Relaxed structures: Pb8S7Se

The amount of Sn in Pb8S7Se was varied, by putting it in place of one Pb atom (site 4 of 4) in cells of 32 and 16 atoms. In each cell the atoms and the lattice relaxed.

Pb8S7Se (Cmmm), relaxed in HSE06:
{"group": "Cmmm", "cell": {"a": 8.479, "b": 23.977, "c": 4.238}, "sites": [["Pb", "4f", 0.25, 0.25, 0.5], ["Pb", "4h", 0.2427, 0.5, 0.5], ["Pb", "4i", 0, 0.127, 0], ["Pb", "4i", 0, 0.3745, 0], ["S", "2b", 0, 0.5, 0], ["S", "4i", 0, 0.2511, 0], ["S", "8q", 0.2498, 0.3745, 0.5], ["Se", "2a", 0, 0, 0]]}

Pb8S7Se (Cmmm), relaxed in r2SCAN+rVV10:
{"group": "Cmmm", "cell": {"a": 8.441, "b": 23.866, "c": 4.219}, "sites": [["Pb", "4f", 0.25, 0.25, 0.5], ["Pb", "4h", 0.2428, 0.5, 0.5], ["Pb", "4i", 0, 0.127, 0], ["Pb", "4i", 0, 0.3747, 0], ["S", "2b", 0, 0.5, 0], ["S", "4i", 0, 0.2511, 0], ["S", "8q", 0.2499, 0.3746, 0.5], ["Se", "2a", 0, 0, 0]]}

Sn substituting for Pb (site 4 of 4) in Pb8S7Se (Cmmm), 6.25% Sn, relaxed in HSE06:
{"group": "P2/m", "cell": {"a": 8.467, "b": 8.465, "c": 12.698, "beta": 109.48}, "sites": [["Pb", "1f", 0, 0.5, 0.5], ["Pb", "1g", 0.5, 0, 0.5], ["Pb", "1h", 0.5, 0.5, 0.5], ["Pb", "2m", 0.257, 0, 0.9994], ["Pb", "2n", 0.2574, 0.5, 0.0002], ["Pb", "4o", 0.1267, 0.2495, 0.2544], ["Pb", "4o", 0.374, 0.2498, 0.7485], ["S", "2j", 0.5, 0.2498, 0], ["S", "2m", 0.1222, 0, 0.745], ["S", "2m", 0.3755, 0, 0.2503], ["S", "2n", 0.1247, 0.5, 0.7492], ["S", "2n", 0.3766, 0.5, 0.2518], ["S", "4o", 0.2485, 0.2473, 0.5021], ["Se", "2i", 0, 0.2498, 0], ["Sn", "1c", 0, 0, 0.5]]}

Sn substituting for Pb (site 4 of 4) in Pb8S7Se (Cmmm), 6.25% Sn, relaxed in PBEsol:
{"group": "P2/m", "cell": {"a": 8.374, "b": 8.368, "c": 12.557, "beta": 109.48}, "sites": [["Pb", "1f", 0, 0.5, 0.5], ["Pb", "1g", 0.5, 0, 0.5], ["Pb", "1h", 0.5, 0.5, 0.5], ["Pb", "2m", 0.2566, 0, 0.9987], ["Pb", "2n", 0.2574, 0.5, 0.0002], ["Pb", "4o", 0.1271, 0.2497, 0.2547], ["Pb", "4o", 0.3743, 0.2497, 0.7491], ["S", "2j", 0.5, 0.2498, 0], ["S", "2m", 0.1223, 0, 0.7447], ["S", "2m", 0.3752, 0, 0.2499], ["S", "2n", 0.1247, 0.5, 0.7495], ["S", "2n", 0.3762, 0.5, 0.2516], ["S", "4o", 0.2481, 0.2469, 0.5022], ["Se", "2i", 0, 0.2498, 0], ["Sn", "1c", 0, 0, 0.5]]}

Sn substituting for Pb (site 4 of 4) in Pb8S7Se (Cmmm), 6.25% Sn, relaxed in r2SCAN:
{"group": "P2/m", "cell": {"a": 8.475, "b": 8.473, "c": 12.71, "beta": 109.47}, "sites": [["Pb", "1f", 0, 0.5, 0.5], ["Pb", "1g", 0.5, 0, 0.5], ["Pb", "1h", 0.5, 0.5, 0.5], ["Pb", "2m", 0.2568, 0, 0.9992], ["Pb", "2n", 0.2573, 0.5, 0.0002], ["Pb", "4o", 0.1268, 0.2496, 0.2545], ["Pb", "4o", 0.3741, 0.2497, 0.7486], ["S", "2j", 0.5, 0.2498, 0], ["S", "2m", 0.1221, 0, 0.7448], ["S", "2m", 0.3754, 0, 0.2501], ["S", "2n", 0.1247, 0.5, 0.7493], ["S", "2n", 0.3765, 0.5, 0.2517], ["S", "4o", 0.2483, 0.2471, 0.5021], ["Se", "2i", 0, 0.2498, 0], ["Sn", "1c", 0, 0, 0.5]]}

Sn substituting for Pb (site 4 of 4) in Pb8S7Se (Cmmm), 6.25% Sn, relaxed in r2SCAN+rVV10:
{"group": "P2/m", "cell": {"a": 8.428, "b": 8.425, "c": 12.638, "beta": 109.48}, "sites": [["Pb", "1c", 0, 0, 0.5], ["Pb", "1f", 0, 0.5, 0.5], ["Pb", "1g", 0.5, 0, 0.5], ["Pb", "2m", 0.2571, 0, 0.9998], ["Pb", "2n", 0.2577, 0.5, 0.0011], ["Pb", "4o", 0.1275, 0.2504, 0.2545], ["Pb", "4o", 0.3747, 0.2503, 0.7489], ["S", "2j", 0.5, 0.2502, 0], ["S", "2m", 0.1247, 0, 0.7484], ["S", "2m", 0.3753, 0, 0.2506], ["S", "2n", 0.1253, 0.5, 0.75], ["S", "2n", 0.3774, 0.5, 0.2551], ["S", "4o", 0.2539, 0.2529, 0.5022], ["Se", "2i", 0, 0.2502, 0], ["Sn", "1h", 0.5, 0.5, 0.5]]}

Sn substituting for Pb (site 4 of 4) in Pb8S7Se (Cmmm), 12.5% Sn, relaxed in HSE06:
16
Lattice="0 0 4.226 8.4553 -0.0002 0 4.2274 11.9531 0" pbc="T T T"
Se 0 0 0
S 4.228 0 0
Pb 4.223 3.012 0
Pb 8.463 3.047 0
S 4.184 5.952 0
S 8.499 6.001 0
Pb 4.22 8.906 0
Pb 8.459 8.941 0
Pb 2.175 0.005 2.113
S 2.111 3.047 2.113
S 6.335 3.001 2.113
Sn 2.114 5.977 2.113
Pb 6.341 5.976 2.113
S 10.571 8.906 2.113
S 6.348 8.952 2.113
Pb 10.507 11.948 2.113

Sn substituting for Pb (site 4 of 4) in Pb8S7Se (Cmmm), 12.5% Sn, relaxed in PBEsol:
16
Lattice="0 0 4.1757 8.3601 0.0005 0 4.1808 11.817 0" pbc="T T T"
Se 0 0 0
S 4.18 0 0
Pb 4.177 2.969 0
Pb 8.363 3.015 0
S 4.13 5.883 0
S 8.411 5.935 0
Pb 4.178 8.803 0
Pb 8.364 8.848 0
Pb 2.151 0.016 2.088
S 2.089 3.016 2.088
S 6.266 2.963 2.088
Sn 2.09 5.909 2.088
Pb 6.27 5.909 2.088
S 10.452 8.802 2.088
S 6.275 8.854 2.088
Pb 10.39 11.802 2.088

Sn substituting for Pb (site 4 of 4) in Pb8S7Se (Cmmm), 12.5% Sn, relaxed in r2SCAN:
16
Lattice="0 0 4.2299 8.4625 0.0002 0 4.2315 11.9638 0" pbc="T T T"
Se 0 0 0
S 4.231 0 0
Pb 4.227 3.013 0
Pb 8.469 3.051 0
S 4.185 5.957 0
S 8.509 6.007 0
Pb 4.225 8.913 0
Pb 8.467 8.951 0
Pb 2.177 0.008 2.115
S 6.341 3.003 2.115
S 2.113 3.052 2.115
Sn 2.116 5.982 2.115
Pb 6.347 5.982 2.115
S 10.581 8.912 2.115
S 6.353 8.961 2.115
Pb 10.517 11.956 2.115

Sn substituting for Pb (site 4 of 4) in Pb8S7Se (Cmmm), 12.5% Sn, relaxed in r2SCAN+rVV10:
16
Lattice="0 0 4.2063 8.4159 0.0003 0 4.2084 11.8976 0" pbc="T T T"
Se 0 0 0
S 4.208 0 0
Pb 4.204 2.992 0
Pb 8.42 3.033 0
S 4.161 5.923 0
S 8.463 5.975 0
Pb 4.204 8.865 0
Pb 8.421 8.906 0
Pb 2.164 0.012 2.103
S 2.102 3.033 2.103
S 6.307 2.984 2.103
Sn 2.104 5.949 2.103
Pb 6.312 5.949 2.103
S 6.317 8.914 2.103
S 10.522 8.865 2.103
Pb 10.46 11.886 2.103
